Crystal record: ScTa3O9 (Pnma)

ScTa3O9 was built from LaTa3O9 (Pnma) by replacing La by Sc.

Structure relaxed by r2SCAN in our DFT code. Also run on that structure: the hybrid HSE06 (our DFT code). Relaxed separately: PBEsol (our DFT code) and the machine-learned potential MACE-MPA-0+D3(BJ).

Computing times, on virtual CPUs of a shared AMD EPYC server
Method | k-points | One run
r2SCAN (our DFT code) | 3×3×2 | 1.9 min on 2 CPUs
PBEsol (our DFT code) | 3×3×2 | 57 s on 2 CPUs
r2SCAN (our DFT code, second run) | 3×3×2 | 60 s on 2 CPUs
HSE06 (our DFT code) | 2×2×1 | 1.7 min on 2 CPUs
HSE12 (VASP) | 2×2×1 | not given
MACE-MPA-0+D3(BJ) | n/a | 1.2 s on 1 CPU
One run is the wall time to compute the 52-atom cell from scratch, at fixed geometry with those k-points, plus any analysis of its bands, orbitals and charges, which differs between methods.

A static permittivity above about 25 can be sensitive to the pseudopotential for Ta. Programs then differ by 10 to 40%, and two that agree can share an error.

data_ScTa3O9
_symmetry_space_group_name_H-M 'Pnma'
_symmetry_Int_Tables_number 62
_cell_length_a 6.276
_cell_length_b 7.482
_cell_length_c 12.349
_cell_angle_alpha 90
_cell_angle_beta 90
_cell_angle_gamma 90
loop_
_atom_site_label
_atom_site_fract_x
_atom_site_fract_y
_atom_site_fract_z
O1 0.3048 0.25 0.1893
O2 0.135 0.25 0.6582
O3 0.4105 0.25 0.4686
O4 0.1195 0.0492 0.3322
O5 0.3016 0.0424 0.033
O6 0.0023 0.0555 0.8418
Sc1 0.0581 0.25 0.4563
Ta1 0.1883 0.0036 0.71
Ta2 0 0 0

Property | r2SCAN | HSE06 | PBEsol | MACE-MPA-0+D3(BJ)
Band gap (eV) | 3.18 | 4.22 | 2.72 | n/a
Formation energy (eV/atom) | −3.204 | n/a | −3.009 | −3.137
Volume per atom (Å³) | 11.15 | n/a | 11.04 | 11.25
Mean static permittivity | 49.2 | n/a | 46.4 | n/a
Bulk modulus (GPa) | n/a | n/a | 147 | 92
Harmonic-mean electron mass (m_e) | 1.125 | n/a | 1.086 | n/a

In r2SCAN the gap is direct; the valence edge is mainly O p; the conduction edge is mainly Ta d. TASK in the program VASP has no result, as it failed a test of convergence.

At 0 K, r2SCAN finds no imaginary vibration at the zone centre.